Relaxed structures: AgCuSn2

In AgCuSn2, every Cu atom was replaced by Ni, Pd or Au. Each began in the structure of AgCuSn2, and the atoms and the lattice relaxed within its symmetry.

AgCuSn2 (P-3m1), relaxed in r2SCAN (our DFT code):
{"group": "P-3m1", "cell": {"a": 4.233, "c": 5.384}, "sites": [["Ag", "1b", 0, 0, 0.5], ["Cu", "1a", 0, 0, 0], ["Sn", "2d", "1/3", "2/3", 0.209]]}

AgNiSn2 (P-3m1), relaxed in PBEsol (our DFT code):
{"group": "P-3m1", "cell": {"a": 4.076, "c": 5.369}, "sites": [["Ag", "1b", 0, 0, 0.5], ["Ni", "1a", 0, 0, 0], ["Sn", "2d", "1/3", "2/3", 0.2056]]}

AgNiSn2 (P-3m1), relaxed in r2SCAN (our DFT code):
{"group": "P-3m1", "cell": {"a": 4.103, "c": 5.43}, "sites": [["Ag", "1b", 0, 0, 0.5], ["Ni", "1a", 0, 0, 0], ["Sn", "2d", "1/3", "2/3", 0.2004]]}

AgPdSn2 (P-3m1), relaxed in PBEsol (our DFT code):
{"group": "P-3m1", "cell": {"a": 4.168, "c": 5.578}, "sites": [["Ag", "1b", 0, 0, 0.5], ["Pd", "1a", 0, 0, 0], ["Sn", "2d", "1/3", "2/3", 0.2277]]}

AgPdSn2 (P-3m1), relaxed in PBE (GPAW):
{"group": "P-3m1", "cell": {"a": 4.239, "c": 5.692}, "sites": [["Ag", "1b", 0, 0, 0.5], ["Pd", "1a", 0, 0, 0], ["Sn", "2d", "1/3", "2/3", 0.2248]]}

AgAuSn2 (P-3m1), relaxed in PBEsol (our DFT code):
{"group": "P-3m1", "cell": {"a": 4.328, "c": 5.561}, "sites": [["Ag", "1b", 0, 0, 0.5], ["Au", "1a", 0, 0, 0], ["Sn", "2d", "1/3", "2/3", 0.2363]]}

AgAuSn2 (P-3m1), relaxed in PBE (GPAW):
{"group": "P-3m1", "cell": {"a": 4.404, "c": 5.695}, "sites": [["Ag", "1b", 0, 0, 0.5], ["Au", "1a", 0, 0, 0], ["Sn", "2d", "1/3", "2/3", 0.2341]]}

AgAuSn2 (P-3m1), relaxed in r2SCAN (our DFT code):
{"group": "P-3m1", "cell": {"a": 4.355, "c": 5.646}, "sites": [["Ag", "1b", 0, 0, 0.5], ["Au", "1a", 0, 0, 0], ["Sn", "2d", "1/3", "2/3", 0.2288]]}

AgPdSn2 (P-3m1), held on the lattice of AgCuSn2, relaxed in PBEsol (our DFT code):
{"group": "P-3m1", "cell": {"a": 4.21, "c": 5.305}, "sites": [["Ag", "1b", 0, 0, 0.5], ["Pd", "1a", 0, 0, 0], ["Sn", "2d", "1/3", "2/3", 0.2278]]}

AgPdSn2 (P-3m1), held on the lattice of AgCuSn2, relaxed in PBE (GPAW):
{"group": "P-3m1", "cell": {"a": 4.284, "c": 5.433}, "sites": [["Ag", "1b", 0, 0, 0.5], ["Pd", "1a", 0, 0, 0], ["Sn", "2d", "1/3", "2/3", 0.2247]]}

AgPdSn2 (P-3m1), held on the lattice of AgCuSn2, relaxed in r2SCAN (our DFT code):
{"group": "P-3m1", "cell": {"a": 4.234, "c": 5.384}, "sites": [["Ag", "1b", 0, 0, 0.5], ["Pd", "1a", 0, 0, 0], ["Sn", "2d", "1/3", "2/3", 0.2243]]}
